Relaxed structures from a DFT study of Zr on Hf's site in HfO2 (P42/nmc)

They can include metastable forms and reference structures, such as a clean host or a free molecule. Learned potentials proposed many of the starting structures, and made any amorphous part.

A periodic cell (Hf19O40Zr, charge -2, net moment 2 μB), relaxed in HSE06:
60
Lattice="3.5764 7.1528 -5.2019 3.5764 7.1528 5.2019 7.1528 -3.5764 -5.2019" pbc="T T T"
O 9.828 2.514 -8.096
O 8.136 4.512 -7.516
Hf 6.319 4.491 -6.482
Hf 9.862 4.482 -6.438
O 6.367 2.693 -5.504
O 9.739 2.688 -5.506
O 9.864 6.282 -5.515
O 13.427 9.813 -5.468
O 6.27 6.311 -5.42
O 8.119 8.062 -5.033
O 8.07 0.856 -4.889
O 4.563 4.474 -4.876
O 8.033 4.524 -4.892
O 11.542 8.065 -4.895
Hf 8.109 -0.964 -3.898
Hf 4.395 2.701 -3.852
Hf 8.049 2.688 -3.873
Hf 11.593 6.243 -3.932
Hf 4.472 6.316 -3.913
Hf 7.989 6.34 -3.898
Hf 8.045 9.792 -3.913
Hf 11.624 9.846 -3.902
O 6.299 -0.709 -2.921
O 6.227 2.609 -2.915
O 9.871 2.778 -2.918
O 9.8 6.088 -2.923
O 9.843 10.009 -2.888
O 2.618 2.698 -2.803
O 6.235 6.1 -2.814
O 6.285 10.018 -2.813
O 4.317 8.033 -2.497
O 8.2 8.068 -2.495
O 4.43 0.94 -2.369
O 8.103 1.048 -2.265
O 7.996 4.344 -2.27
O 11.539 8.013 -2.31
O 4.444 4.353 -2.248
O 8.08 11.762 -2.247
Hf 6.269 0.942 -1.357
Hf 9.832 4.439 -1.36
Zr 6.257 8.061 -1.408
Hf 2.686 0.901 -1.311
Hf 2.627 4.466 -1.278
Hf 6.229 4.518 -1.263
Hf 6.295 11.595 -1.263
Hf 9.81 8.056 -1.238
O 6.246 2.722 -0.265
O 9.81 6.254 -0.315
O 2.679 2.644 -0.216
O 6.271 6.21 -0.131
O 6.25 9.906 -0.125
O 0.827 0.894 0.166
O 4.42 8.026 0.234
O 8.102 8.088 0.234
O 4.385 4.483 0.328
O 8.126 4.471 0.303
Hf 4.551 6.258 1.347
Hf 8.084 6.295 1.268
O 6.33 6.26 2.395
O 4.518 8.019 2.831

A periodic cell (Hf19O40Zr, charge -3, net moment 1 μB), relaxed in HSE06:
60
Lattice="3.5764 7.1528 -5.2019 3.5764 7.1528 5.2019 7.1528 -3.5764 -5.2019" pbc="T T T"
O 9.887 2.352 -8.267
O 8.164 4.367 -7.547
Hf 9.936 4.622 -6.472
Hf 6.307 4.489 -6.404
O 9.521 2.72 -5.692
O 13.642 9.794 -5.601
O 6.39 2.61 -5.534
O 6.238 6.378 -5.466
O 9.671 6.338 -5.385
O 11.595 8.16 -5.064
O 8.033 0.774 -4.981
O 7.927 4.549 -4.892
O 8.02 8.082 -4.867
O 4.897 4.463 -4.754
Hf 11.723 6.223 -4.227
Hf 8.044 2.65 -4.059
Hf 4.524 6.315 -4.015
Hf 8.025 9.864 -3.93
Hf 8.049 -0.906 -3.807
Hf 4.453 2.727 -3.769
Hf 8.078 6.291 -3.788
Hf 11.589 9.83 -3.776
O 9.813 2.708 -2.989
O 6.34 2.767 -2.877
O 9.948 6.202 -2.866
O 9.764 9.998 -2.875
O 6.231 -0.834 -2.819
O 2.568 2.689 -2.814
O 6.226 6.117 -2.844
O 6.257 9.896 -2.801
O 7.994 1.006 -2.486
O 4.389 7.896 -2.514
O 11.504 8.17 -2.365
O 4.491 1.05 -2.259
O 8.107 4.557 -2.302
O 8.031 8.02 -2.31
O 4.452 4.263 -2.175
O 8.04 11.752 -2.205
Hf 9.921 4.45 -1.374
Hf 6.297 4.506 -1.36
Hf 6.132 11.621 -1.394
Hf 6.289 0.94 -1.292
Hf 2.715 0.984 -1.27
Hf 2.592 4.491 -1.345
Hf 9.771 7.977 -1.287
Zr 6.063 8.234 -1.112
O 6.135 2.73 -0.261
O 9.738 6.208 -0.263
O 2.712 2.698 -0.209
O 6.281 6.218 -0.153
O 6.557 10.11 -0.095
O 0.872 0.998 0.198
O 8.094 4.37 0.248
O 4.202 7.859 0.264
O 4.292 4.547 0.368
O 8.116 8.056 0.361
Hf 8.066 6.188 1.209
Hf 4.608 6.209 1.459
O 6.42 6.173 2.417
O 4.56 7.875 2.86

A periodic cell (Hf19O40Zr, charge -4), relaxed in HSE06:
60
Lattice="3.5764 7.1528 -5.2019 3.5764 7.1528 5.2019 7.1528 -3.5764 -5.2019" pbc="T T T"
O 9.892 2.563 -8.196
O 8.088 4.328 -7.502
Hf 9.913 4.511 -6.56
Hf 6.308 4.498 -6.382
O 9.425 2.705 -5.671
O 6.459 2.616 -5.564
O 13.611 9.786 -5.563
O 9.664 6.277 -5.478
O 6.257 6.408 -5.449
O 11.573 8.113 -5.041
O 8.088 0.769 -4.936
O 8.11 8.108 -4.924
O 7.89 4.558 -4.847
O 4.924 4.467 -4.727
Hf 11.803 6.11 -4.227
Hf 8.026 2.666 -4.023
Hf 4.558 6.283 -3.94
Hf 7.984 9.873 -3.876
Hf 8.03 -0.933 -3.844
Hf 4.378 2.705 -3.789
Hf 8.113 6.329 -3.843
Hf 11.598 9.83 -3.798
O 9.83 2.625 -2.98
O 6.229 -0.917 -2.87
O 6.258 2.768 -2.89
O 6.302 6.095 -2.858
O 9.908 6.222 -2.88
O 9.76 9.919 -2.909
O 6.215 9.939 -2.801
O 2.592 2.798 -2.731
O 4.482 7.93 -2.481
O 7.934 1 -2.445
O 8.01 8.065 -2.373
O 4.477 0.969 -2.339
O 8.119 4.423 -2.294
O 11.551 8.228 -2.333
O 4.439 4.417 -2.199
O 8.058 11.701 -2.203
Hf 6.298 4.495 -1.4
Hf 9.765 8.019 -1.366
Hf 6.122 11.661 -1.423
Hf 2.695 0.96 -1.334
Hf 2.585 4.478 -1.28
Hf 9.891 4.464 -1.32
Hf 6.263 0.937 -1.242
Zr 6.063 8.223 -0.978
O 6.192 2.765 -0.276
O 9.79 6.247 -0.3
O 2.721 2.641 -0.199
O 6.291 6.175 -0.139
O 6.617 10.177 -0.129
O 0.853 0.953 0.21
O 4.055 7.784 0.226
O 8.173 4.427 0.296
O 8.214 8.092 0.26
O 4.254 4.544 0.377
Hf 8.04 6.29 1.216
Hf 4.63 6.246 1.435
O 6.406 6.137 2.462
O 4.523 7.924 2.838

A periodic cell (Hf19O40Zr, charge +1, net moment 1 μB), relaxed in HSE06:
60
Lattice="3.5764 7.1528 -5.2019 3.5764 7.1528 5.2019 7.1528 -3.5764 -5.2019" pbc="T T T"
O 9.825 2.631 -8.067
O 8.049 4.465 -7.548
Hf 6.262 4.47 -6.499
Hf 9.815 4.48 -6.498
O 9.907 2.697 -5.47
O 6.247 6.259 -5.465
O 13.405 9.867 -5.469
O 6.263 2.699 -5.437
O 9.84 6.248 -5.421
O 8.037 8.04 -4.952
O 8.071 0.92 -4.949
O 4.456 4.471 -4.95
O 8.057 4.468 -4.942
O 11.775 7.931 -4.949
Hf 8.054 -0.867 -3.91
Hf 8.045 2.689 -3.891
Hf 4.446 6.27 -3.92
Hf 8.014 6.258 -3.911
Hf 8.033 9.808 -3.89
Hf 11.627 9.807 -3.906
Hf 4.491 2.717 -3.843
Hf 11.543 6.218 -3.791
O 2.67 2.676 -2.885
O 9.849 2.657 -2.876
O 6.238 6.277 -2.862
O 6.253 9.844 -2.884
O 9.836 9.824 -2.85
O 6.257 -0.877 -2.842
O 6.27 2.683 -2.837
O 9.774 6.243 -2.816
O 4.438 8.03 -2.351
O 8.074 11.646 -2.36
O 4.479 0.911 -2.339
O 8.044 0.907 -2.349
O 4.482 4.437 -2.33
O 8.036 4.449 -2.33
O 11.589 8.016 -2.335
O 8.032 8.054 -2.349
Hf 6.274 11.731 -1.369
Hf 6.256 0.841 -1.32
Hf 2.674 0.898 -1.312
Hf 6.264 4.392 -1.278
Hf 2.674 4.473 -1.311
Hf 9.806 4.526 -1.267
Zr 6.22 7.943 -1.35
Hf 9.806 8.092 -1.287
O 2.674 2.683 -0.278
O 6.268 6.215 -0.271
O 6.335 9.864 -0.324
O 6.356 2.603 -0.239
O 9.8 6.308 -0.231
O 7.986 8.104 0.249
O 0.874 0.914 0.264
O 4.512 4.431 0.258
O 8.056 4.47 0.286
O 4.568 8.084 0.26
Hf 4.492 6.237 1.275
Hf 8.046 6.282 1.298
O 6.263 6.298 2.333
O 4.437 8.07 2.876

A periodic cell (Hf19O40Zr, charge -2), relaxed in HSE06:
60
Lattice="3.5764 7.1528 -5.2019 3.5764 7.1528 5.2019 7.1528 -3.5764 -5.2019" pbc="T T T"
O 9.777 2.266 -8.405
O 8.133 4.378 -7.621
Hf 6.257 4.478 -6.478
Hf 9.815 4.752 -6.392
O 9.539 2.759 -5.778
O 13.685 9.768 -5.762
O 6.417 2.687 -5.521
O 6.119 6.264 -5.486
O 9.623 6.508 -5.297
O 7.971 0.814 -4.961
O 4.552 4.335 -4.963
O 7.984 4.619 -4.971
O 11.716 8.108 -5.031
O 7.659 8.112 -4.606
Hf 8.081 2.702 -4.083
Hf 4.417 6.254 -4.079
Hf 11.605 6.276 -4.012
Hf 8.041 -0.887 -3.797
Hf 11.453 9.797 -3.798
Hf 4.452 2.643 -3.706
Hf 8.018 6.321 -3.719
O 9.869 3.063 -3.191
O 6.208 -0.758 -2.776
O 6.383 2.738 -2.842
O 2.567 2.75 -2.819
O 6.105 6.191 -2.824
O 9.907 6.166 -2.841
O 6.307 9.746 -2.781
O 9.669 9.927 -2.823
O 8.26 1.1 -2.498
O 4.208 7.825 -2.513
O 11.434 8.086 -2.39
O 7.964 11.743 -2.395
O 4.458 4.311 -2.284
O 8.021 4.613 -2.307
O 4.521 1.185 -2.03
O 7.978 7.787 -2.044
Hf 9.897 4.405 -1.463
Hf 2.57 4.539 -1.454
Hf 6.507 0.933 -1.409
Zr 5.948 8.068 -1.391
Hf 6.241 4.496 -1.319
Hf 6.263 11.36 -1.197
Hf 2.729 0.99 -1.129
Hf 9.754 7.959 -1.131
O 6.148 2.63 -0.198
O 2.701 2.846 -0.208
O 9.802 6.105 -0.212
O 6.349 6.327 -0.172
O 6.458 9.637 -0.065
O 0.968 0.984 0.25
O 8.022 4.31 0.198
O 4.48 4.649 0.214
O 4.332 7.999 0.204
O 8.416 8.005 0.598
Hf 4.412 2.865 1.2
Hf 8.091 6.092 1.2
Hf 4.635 6.313 1.424
O 6.427 6.215 2.408
O 4.616 7.992 2.839

A periodic cell (Hf19O40Zr, charge -3, net moment 1 μB), relaxed in HSE06:
60
Lattice="3.5764 7.1528 -5.2019 3.5764 7.1528 5.2019 7.1528 -3.5764 -5.2019" pbc="T T T"
O 9.885 2.511 -8.005
O 8.247 4.447 -7.597
Hf 6.459 4.544 -6.589
Hf 9.888 4.322 -6.37
O 10.249 6.243 -5.82
O 9.712 2.527 -5.429
O 6.387 2.854 -5.429
O 13.386 9.981 -5.433
O 6.134 6.238 -5.348
O 8.223 7.806 -5.14
O 7.953 0.782 -5.005
O 8.144 4.601 -5.006
O 11.772 8.078 -4.898
O 4.23 4.542 -4.616
Hf 11.561 6.186 -4.081
Hf 4.436 6.549 -4.006
Hf 8.085 9.562 -4.005
Hf 8.048 2.689 -3.884
Hf 11.626 9.844 -3.895
Hf 8.337 -0.889 -3.742
Hf 4.328 2.744 -3.725
Hf 7.762 6.269 -3.742
O 6.318 -0.55 -3.183
O 9.779 5.931 -3.184
O 6.251 2.513 -2.939
O 9.846 2.868 -2.939
O 2.484 2.733 -2.777
O 9.789 10.021 -2.802
O 5.988 6.008 -2.682
O 6.536 10.105 -2.682
O 8.235 7.974 -2.517
O 4.284 8.134 -2.518
O 4.355 1.005 -2.368
O 7.895 4.4 -2.351
O 11.427 8.084 -2.395
O 8.204 0.983 -2.35
O 4.406 4.053 -1.968
O 8.117 12.059 -1.968
Hf 6.251 0.876 -1.508
Hf 9.846 4.505 -1.507
Zr 6.259 8.057 -1.514
Hf 2.486 4.414 -1.388
Hf 2.684 0.904 -1.161
Hf 9.786 8.214 -1.168
Hf 6.188 4.503 -1.087
Hf 6.335 11.608 -1.087
O 9.425 6.292 -0.619
O 6.29 2.553 -0.231
O 2.812 2.722 -0.144
O 6.284 6.333 -0.143
O 6.239 9.778 -0.143
O 0.723 1.153 0.062
O 4.388 7.897 0.225
O 8.135 8.215 0.226
O 7.904 4.457 0.303
O 4.717 4.417 0.586
Hf 8.114 6.35 1.119
Hf 4.618 6.216 1.477
O 6.462 6.223 2.424
O 4.59 7.952 2.834

A periodic cell (Hf19O40Zr, charge -4), relaxed in HSE06:
60
Lattice="3.5764 7.1528 -5.2019 3.5764 7.1528 5.2019 7.1528 -3.5764 -5.2019" pbc="T T T"
O 9.767 2.115 -8.435
O 8.118 4.346 -7.611
Hf 6.285 4.495 -6.475
Hf 9.781 4.733 -6.37
O 9.525 2.725 -5.802
O 13.63 9.812 -5.72
O 6.449 2.685 -5.556
O 6.146 6.276 -5.424
O 9.645 6.525 -5.312
O 11.697 8.097 -5.081
O 8.018 0.753 -5.016
O 8.001 4.59 -4.954
O 4.568 4.356 -4.914
O 7.711 8.075 -4.654
Hf 8.103 2.599 -4.111
Hf 4.398 6.337 -4.081
Hf 11.6 6.282 -4.063
Hf 11.461 9.781 -3.809
Hf 4.414 2.668 -3.672
Hf 7.99 6.289 -3.714
Hf 8.172 -1.078 -3.555
O 9.872 3.064 -3.22
O 6.392 2.686 -2.903
O 9.907 6.095 -2.897
O 6.182 -0.755 -2.751
O 2.517 2.736 -2.784
O 6.064 6.104 -2.809
O 9.661 9.996 -2.845
O 6.542 10.016 -2.689
O 3.945 7.734 -2.578
O 8.294 1.1 -2.493
O 11.371 8.073 -2.425
O 8.003 4.627 -2.266
O 8.074 11.988 -2.262
O 4.442 4.198 -2.172
O 8.015 7.767 -2.12
O 4.517 1.231 -2.031
Zr 5.938 8.17 -1.551
Hf 6.511 0.945 -1.468
Hf 9.914 4.425 -1.489
Hf 2.502 4.48 -1.43
Hf 6.228 4.554 -1.264
Hf 6.337 11.421 -1.164
Hf 2.725 0.967 -1.147
Hf 9.745 7.948 -1.116
O 9.647 6.105 -0.296
O 6.176 2.614 -0.223
O 2.759 2.788 -0.202
O 6.346 6.304 -0.129
O 6.396 9.707 -0.011
O 0.874 1.002 0.129
O 7.976 4.302 0.242
O 4.31 8.03 0.171
O 4.485 4.648 0.291
O 8.404 8.05 0.587
Hf 4.449 2.807 1.134
Hf 8.117 6.113 1.182
Hf 4.696 6.345 1.431
O 6.508 6.322 2.451
O 4.622 7.971 2.811

A periodic cell (Hf19O40Zr, charge +2), relaxed in DD-RSH-CAM:
60
Lattice="3.5764 7.1528 -5.2019 3.5764 7.1528 5.2019 7.1528 -3.5764 -5.2019" pbc="T T T"
O 9.922 2.909 -8.056
O 7.907 4.469 -7.635
Hf 6.137 4.455 -6.558
Hf 9.542 4.497 -6.485
O 6.265 2.68 -5.511
O 6.2 6.231 -5.501
O 13.451 9.801 -5.477
O 9.821 2.702 -5.424
O 9.761 6.285 -5.447
O 8.048 0.951 -5.022
O 4.484 4.414 -5.019
O 8.014 4.49 -4.996
O 7.982 8.061 -5.001
O 11.636 8.067 -4.993
Hf 8.031 -0.81 -4.015
Hf 4.49 6.175 -4.015
Hf 4.491 2.661 -3.936
Hf 8.024 2.708 -3.942
Hf 8.07 6.299 -3.908
Hf 11.689 6.369 -3.85
Hf 8.006 9.793 -3.923
Hf 11.666 9.882 -3.919
O 6.331 -1.15 -2.879
O 6.259 2.687 -2.882
O 9.892 6.298 -2.882
O 6.192 6.487 -2.875
O 6.176 9.628 -2.859
O 9.835 9.828 -2.925
O 2.743 2.647 -2.842
O 9.768 2.701 -2.838
O 4.507 0.769 -2.39
O 8.01 0.836 -2.413
O 4.497 4.526 -2.413
O 8.019 4.587 -2.395
O 8.186 8.046 -2.43
O 11.745 8.096 -2.423
O 7.935 11.574 -2.419
Hf 9.963 8.062 -1.362
Hf 2.692 0.883 -1.317
Hf 6.253 0.899 -1.299
Hf 2.772 4.508 -1.284
Hf 6.264 4.471 -1.313
Hf 9.825 4.481 -1.312
Zr 6.555 8.023 -1.266
Hf 6.168 11.591 -1.297
O 4.467 8.049 -1.083
O 2.65 2.715 -0.28
O 6.258 2.687 -0.296
O 9.903 6.287 -0.3
O 6.348 6.221 -0.241
O 6.28 9.834 -0.22
O 4.454 4.458 0.212
O 8.123 4.455 0.197
O 8.093 8.028 0.219
O 4.488 8.047 0.331
O 0.9 0.894 0.363
Hf 8.024 6.214 1.301
Hf 4.396 6.154 1.358
O 6.199 6.226 2.32
O 4.467 8.042 2.851

A periodic cell (Hf19O40Zr, charge +1, net moment 1 μB), relaxed in DD-RSH-CAM:
60
Lattice="3.5764 7.1528 -5.2019 3.5764 7.1528 5.2019 7.1528 -3.5764 -5.2019" pbc="T T T"
O 9.857 2.774 -8.075
O 7.965 4.469 -7.579
Hf 6.185 4.471 -6.529
Hf 9.65 4.494 -6.47
O 6.272 2.68 -5.506
O 9.811 2.701 -5.457
O 6.215 6.251 -5.486
O 9.799 6.284 -5.454
O 13.464 9.806 -5.488
O 8.049 0.94 -4.991
O 4.499 4.425 -4.986
O 8.038 4.499 -4.963
O 11.641 8.05 -4.978
O 8.011 8.064 -4.961
Hf 8.037 -0.801 -3.951
Hf 4.477 6.166 -3.95
Hf 4.472 2.655 -3.92
Hf 8.038 2.715 -3.928
Hf 8.057 6.296 -3.895
Hf 11.645 6.294 -3.9
Hf 8.027 9.835 -3.92
Hf 11.638 9.841 -3.916
O 6.273 -0.999 -2.873
O 2.703 2.657 -2.872
O 6.258 2.69 -2.89
O 9.804 2.682 -2.871
O 6.243 6.333 -2.871
O 9.859 6.266 -2.88
O 6.235 9.764 -2.876
O 9.832 9.825 -2.914
O 4.487 0.853 -2.358
O 8.024 0.863 -2.386
O 4.475 4.495 -2.385
O 8.04 4.505 -2.362
O 8.119 8.04 -2.371
O 11.676 8.06 -2.388
O 8.003 11.611 -2.385
O 4.466 8.045 -1.837
Hf 2.704 0.895 -1.297
Hf 6.257 0.895 -1.306
Hf 2.714 4.499 -1.303
Hf 6.256 4.473 -1.327
Hf 9.813 4.47 -1.286
Hf 9.909 8.051 -1.338
Hf 6.221 11.603 -1.326
Zr 6.434 8.028 -1.246
O 2.645 2.705 -0.288
O 6.261 2.689 -0.299
O 9.898 6.273 -0.287
O 6.302 9.841 -0.255
O 6.323 6.219 -0.249
O 4.446 4.476 0.227
O 8.109 4.453 0.239
O 8.07 8.023 0.25
O 4.5 8.047 0.321
O 0.898 0.894 0.491
Hf 4.44 6.231 1.311
Hf 8.031 6.22 1.309
O 6.234 6.256 2.324
O 4.466 8.034 2.947

A periodic cell (Hf19O40Zr), relaxed in DD-RSH-CAM:
60
Lattice="3.5764 7.1528 -5.2019 3.5764 7.1528 5.2019 7.1528 -3.5764 -5.2019" pbc="T T T"
O 9.834 2.676 -8.08
O 8.053 4.476 -7.529
Hf 6.261 4.47 -6.505
Hf 9.837 4.468 -6.501
O 6.26 2.682 -5.479
O 9.835 2.68 -5.479
O 6.265 6.258 -5.48
O 9.832 6.257 -5.477
O 13.414 9.831 -5.479
O 8.045 0.894 -4.928
O 4.476 4.471 -4.93
O 8.05 4.468 -4.929
O 8.046 8.048 -4.928
O 11.623 8.042 -4.929
Hf 8.051 -0.897 -3.906
Hf 4.472 2.682 -3.905
Hf 8.05 2.681 -3.899
Hf 4.471 6.257 -3.902
Hf 8.047 6.257 -3.903
Hf 11.623 6.255 -3.9
Hf 8.05 9.835 -3.901
Hf 11.624 9.831 -3.905
O 6.264 -0.887 -2.877
O 2.683 2.681 -2.879
O 6.259 2.687 -2.877
O 9.839 2.684 -2.878
O 9.836 6.246 -2.877
O 6.259 6.253 -2.879
O 6.26 9.837 -2.879
O 9.838 9.84 -2.877
O 4.474 0.897 -2.327
O 8.052 0.901 -2.327
O 4.47 4.467 -2.329
O 8.049 4.465 -2.327
O 4.472 8.042 -2.33
O 8.052 8.044 -2.328
O 11.62 8.042 -2.327
O 8.05 11.628 -2.329
Hf 2.686 0.893 -1.303
Hf 6.263 0.89 -1.305
Hf 2.682 4.47 -1.305
Hf 6.258 4.466 -1.307
Hf 9.838 4.469 -1.305
Zr 6.261 8.044 -1.305
Hf 9.836 8.047 -1.295
Hf 6.264 11.622 -1.304
O 2.679 2.682 -0.277
O 6.262 2.68 -0.276
O 6.26 6.257 -0.277
O 9.84 6.256 -0.276
O 6.266 9.832 -0.277
O 0.896 0.891 0.272
O 4.472 4.468 0.271
O 8.052 4.468 0.274
O 4.469 8.046 0.271
O 8.055 8.043 0.274
Hf 4.476 6.256 1.3
Hf 8.054 6.254 1.299
O 6.264 6.259 2.323
O 4.475 8.044 2.873

A periodic cell (Hf19O40Zr, charge -1, net moment 1 μB), relaxed in DD-RSH-CAM:
60
Lattice="3.5764 7.1528 -5.2019 3.5764 7.1528 5.2019 7.1528 -3.5764 -5.2019" pbc="T T T"
O 9.817 2.609 -8.091
O 8.089 4.502 -7.523
Hf 6.286 4.483 -6.489
Hf 9.866 4.474 -6.49
O 6.289 2.682 -5.496
O 9.812 2.685 -5.496
O 6.286 6.281 -5.463
O 9.816 6.275 -5.496
O 13.424 9.817 -5.482
O 8.052 8.06 -4.959
O 8.059 0.887 -4.913
O 4.547 4.487 -4.91
O 8.039 4.48 -4.913
O 11.59 8.045 -4.923
Hf 8.063 -0.909 -3.913
Hf 4.445 2.686 -3.912
Hf 8.052 2.683 -3.894
Hf 4.476 6.279 -3.888
Hf 8.04 6.276 -3.913
Hf 11.625 6.255 -3.904
Hf 8.05 9.816 -3.889
Hf 11.626 9.836 -3.912
O 6.276 -0.838 -2.891
O 6.257 2.677 -2.891
O 9.847 2.7 -2.892
O 6.273 6.194 -2.86
O 9.827 6.21 -2.89
O 6.252 9.904 -2.859
O 9.86 9.915 -2.888
O 2.668 2.683 -2.847
O 4.416 7.978 -2.412
O 8.11 8.118 -2.411
O 4.466 0.916 -2.345
O 8.056 0.936 -2.311
O 4.459 4.442 -2.307
O 8.049 4.439 -2.312
O 11.591 8.022 -2.321
O 8.067 11.661 -2.306
Hf 2.689 0.895 -1.307
Hf 6.257 0.913 -1.318
Hf 2.666 4.463 -1.288
Hf 6.251 4.489 -1.306
Hf 9.848 4.452 -1.319
Zr 6.263 8.048 -1.295
Hf 9.812 8.045 -1.288
Hf 6.276 11.606 -1.305
O 2.662 2.663 -0.261
O 6.257 2.701 -0.279
O 9.861 6.244 -0.293
O 6.194 6.201 -0.195
O 6.336 9.895 -0.194
O 0.895 0.885 0.243
O 4.404 4.457 0.293
O 8.089 4.474 0.278
O 8.115 8.034 0.261
O 4.411 8.061 0.26
Hf 4.507 6.256 1.291
Hf 8.053 6.261 1.297
O 6.282 6.266 2.354
O 4.488 8.035 2.857

A periodic cell (Hf19O40Zr, charge -2, net moment 2 μB), relaxed in DD-RSH-CAM:
60
Lattice="3.5764 7.1528 -5.2019 3.5764 7.1528 5.2019 7.1528 -3.5764 -5.2019" pbc="T T T"
O 9.827 2.513 -8.101
O 8.135 4.512 -7.509
Hf 6.319 4.493 -6.482
Hf 9.864 4.481 -6.438
O 6.368 2.695 -5.509
O 9.738 2.686 -5.511
O 9.866 6.283 -5.521
O 13.428 9.812 -5.474
O 6.273 6.312 -5.423
O 8.116 8.062 -5.027
O 8.07 0.856 -4.885
O 4.562 4.475 -4.871
O 8.033 4.523 -4.888
O 11.54 8.067 -4.89
Hf 8.104 -0.961 -3.9
Hf 4.395 2.702 -3.852
Hf 8.049 2.689 -3.872
Hf 11.596 6.244 -3.932
Hf 4.471 6.315 -3.912
Hf 7.994 6.338 -3.899
Hf 8.047 9.793 -3.913
Hf 11.624 9.846 -3.903
O 6.297 -0.707 -2.927
O 6.228 2.609 -2.919
O 9.871 2.778 -2.921
O 9.802 6.086 -2.928
O 9.844 10.011 -2.894
O 2.619 2.696 -2.805
O 6.237 6.097 -2.822
O 6.283 10.02 -2.82
O 4.313 8.035 -2.498
O 8.204 8.067 -2.496
O 4.43 0.941 -2.365
O 8.099 1.048 -2.261
O 7.999 4.344 -2.266
O 11.539 8.013 -2.303
O 4.443 4.353 -2.244
O 8.08 11.762 -2.242
Hf 6.267 0.943 -1.356
Hf 9.834 4.439 -1.36
Zr 6.258 8.06 -1.403
Hf 2.686 0.901 -1.312
Hf 2.627 4.464 -1.278
Hf 6.231 4.518 -1.266
Hf 6.293 11.594 -1.266
Hf 9.809 8.057 -1.238
O 6.245 2.723 -0.27
O 9.808 6.253 -0.321
O 2.677 2.643 -0.219
O 6.27 6.202 -0.13
O 6.251 9.914 -0.124
O 0.83 0.894 0.172
O 4.413 8.027 0.242
O 8.109 8.088 0.242
O 4.385 4.481 0.333
O 8.128 4.47 0.308
Hf 4.551 6.257 1.347
Hf 8.081 6.294 1.267
O 6.33 6.262 2.393
O 4.519 8.017 2.836

A periodic cell (Hf19O40Zr, charge -3, net moment 1 μB), relaxed in DD-RSH-CAM:
60
Lattice="3.5764 7.1528 -5.2019 3.5764 7.1528 5.2019 7.1528 -3.5764 -5.2019" pbc="T T T"
O 9.796 2.208 -8.416
O 8.181 4.366 -7.617
Hf 6.285 4.492 -6.486
Hf 9.832 4.737 -6.382
O 9.557 2.733 -5.781
O 13.688 9.802 -5.728
O 6.487 2.676 -5.579
O 6.157 6.274 -5.472
O 9.633 6.526 -5.308
O 11.699 8.145 -5.063
O 7.987 0.754 -4.955
O 8.019 4.602 -4.967
O 4.606 4.346 -4.936
O 7.682 8.112 -4.603
Hf 8.083 2.663 -4.098
Hf 4.434 6.29 -4.083
Hf 11.609 6.323 -4.087
Hf 11.485 9.817 -3.803
Hf 4.408 2.654 -3.677
Hf 8.025 6.308 -3.728
Hf 8.099 -0.947 -3.635
O 9.874 3.033 -3.195
O 6.37 2.688 -2.902
O 9.942 6.101 -2.877
O 9.701 9.991 -2.86
O 6.201 -0.734 -2.775
O 2.514 2.715 -2.774
O 6.106 6.129 -2.834
O 6.405 9.878 -2.752
O 4.124 7.821 -2.562
O 8.27 1.117 -2.491
O 11.417 8.095 -2.411
O 8.019 4.589 -2.303
O 8.01 11.809 -2.342
O 4.446 4.249 -2.229
O 4.502 1.171 -2.054
O 8.045 7.749 -2.088
Hf 9.904 4.409 -1.494
Hf 2.54 4.513 -1.452
Hf 6.497 0.958 -1.44
Zr 6.004 8.1 -1.418
Hf 6.236 4.541 -1.289
Hf 6.295 11.408 -1.197
Hf 2.727 1.017 -1.108
Hf 9.778 7.934 -1.108
O 6.144 2.631 -0.238
O 2.786 2.859 -0.21
O 9.739 6.08 -0.246
O 6.39 6.319 -0.165
O 6.413 9.739 -0.003
O 1.01 1.017 0.249
O 7.985 4.313 0.213
O 4.328 8.028 0.227
O 4.544 4.664 0.254
O 8.396 8.041 0.565
Hf 4.452 2.87 1.181
Hf 8.102 6.11 1.183
Hf 4.661 6.331 1.434
O 6.463 6.175 2.4
O 4.634 7.895 2.889

A periodic cell (Hf19O40Zr, charge -4), relaxed in DD-RSH-CAM:
60
Lattice="3.5764 7.1528 -5.2019 3.5764 7.1528 5.2019 7.1528 -3.5764 -5.2019" pbc="T T T"
O 9.892 2.563 -8.199
O 8.086 4.327 -7.496
Hf 9.911 4.509 -6.557
Hf 6.307 4.5 -6.381
O 9.43 2.702 -5.671
O 6.458 2.618 -5.566
O 13.612 9.789 -5.568
O 9.662 6.277 -5.482
O 6.258 6.408 -5.453
O 11.571 8.114 -5.037
O 8.087 0.769 -4.933
O 8.109 8.107 -4.921
O 7.891 4.556 -4.845
O 4.919 4.47 -4.727
Hf 11.803 6.112 -4.227
Hf 8.027 2.664 -4.024
Hf 4.558 6.286 -3.94
Hf 7.985 9.871 -3.878
Hf 8.029 -0.932 -3.842
Hf 4.381 2.707 -3.791
Hf 8.115 6.328 -3.843
Hf 11.599 9.829 -3.795
O 9.829 2.624 -2.983
O 6.229 -0.918 -2.875
O 6.259 2.769 -2.896
O 6.302 6.091 -2.866
O 9.906 6.22 -2.882
O 9.761 9.918 -2.914
O 6.215 9.943 -2.806
O 2.595 2.798 -2.735
O 4.479 7.93 -2.477
O 7.936 0.999 -2.438
O 8.014 8.066 -2.373
O 4.477 0.972 -2.335
O 8.119 4.424 -2.287
O 11.552 8.229 -2.326
O 4.439 4.417 -2.198
O 8.059 11.702 -2.2
Hf 6.297 4.495 -1.402
Hf 9.763 8.02 -1.365
Hf 6.126 11.663 -1.423
Hf 2.696 0.96 -1.335
Hf 2.586 4.474 -1.28
Hf 9.891 4.465 -1.318
Hf 6.263 0.938 -1.241
Zr 6.061 8.222 -0.977
O 6.19 2.764 -0.284
O 9.79 6.248 -0.303
O 2.72 2.641 -0.203
O 6.293 6.175 -0.144
O 6.617 10.177 -0.13
O 0.854 0.954 0.215
O 4.053 7.785 0.23
O 8.175 4.427 0.304
O 8.217 8.092 0.265
O 4.256 4.541 0.381
Hf 8.04 6.288 1.215
Hf 4.626 6.244 1.435
O 6.405 6.138 2.456
O 4.523 7.921 2.843
